Ta2NbAl9 (Fmmm)

The starting structure is that of TaAl3 (I4/mmm), with 1/3 of the Ta replaced by Nb in one ordered arrangement.

PBE: plane-wave DFT (GPAW), gave the structure
PET-OMat-S: machine-learned potential, relaxed for itself

Computing times, on virtual CPUs of a shared server
Method | k-points | One run
PBE (GPAW) | 7×7×7 | 3.6 min on 6 CPUs
LAK (VASP) | 7×7×7 | not given
PET-OMat-S | n/a | under 1 s on 1 CPU
One run is the wall time to compute the 12-atom cell from scratch, at fixed geometry with those k-points, plus any analysis of its bands, orbitals and charges, which differs between methods.

The density of states is a broadened average over interpolated bands, and can be 20% or more from the value at the Fermi level itself. The k-mesh alone can make changes of about 3% in the density of states, so its trend here is hardly resolved.

Formation energy (eV/atom): PBE gives −0.355, PET-OMat-S gives −0.355
Volume per atom (Å³): PBE gives 15.99, PET-OMat-S gives 16.01
Bulk modulus (GPa): PET-OMat-S gives 128
Density of states within 0.4 eV of E_F (states/eV per atom): PBE gives 0.18

It has no band gap in PBE, and the states at the Fermi level are mainly Ta d and Nb d.

At 0 K, PET-OMat-S finds no imaginary vibration in a supercell of 48 atoms.

The crystal is orthorhombic (Fmmm). Its primitive cell in POSCAR format:
Ta2NbAl9
1.0
0 2.7282 4.2964
0 -2.7282 4.2964
8.1842 2.7282 0
Al Nb Ta
9 1 2
Direct
0.6663 0.3337 0.6673
0.0834 0.4166 0.8332
0.25 0.25 0.5
0 0 0
0.4166 0.0834 0.1668
0.5834 0.9166 0.8332
0.3337 0.6663 0.3327
0.75 0.75 0.5
0.9166 0.5834 0.1668
0.5 0.5 0
0.1665 0.8335 0.667
0.8335 0.1665 0.333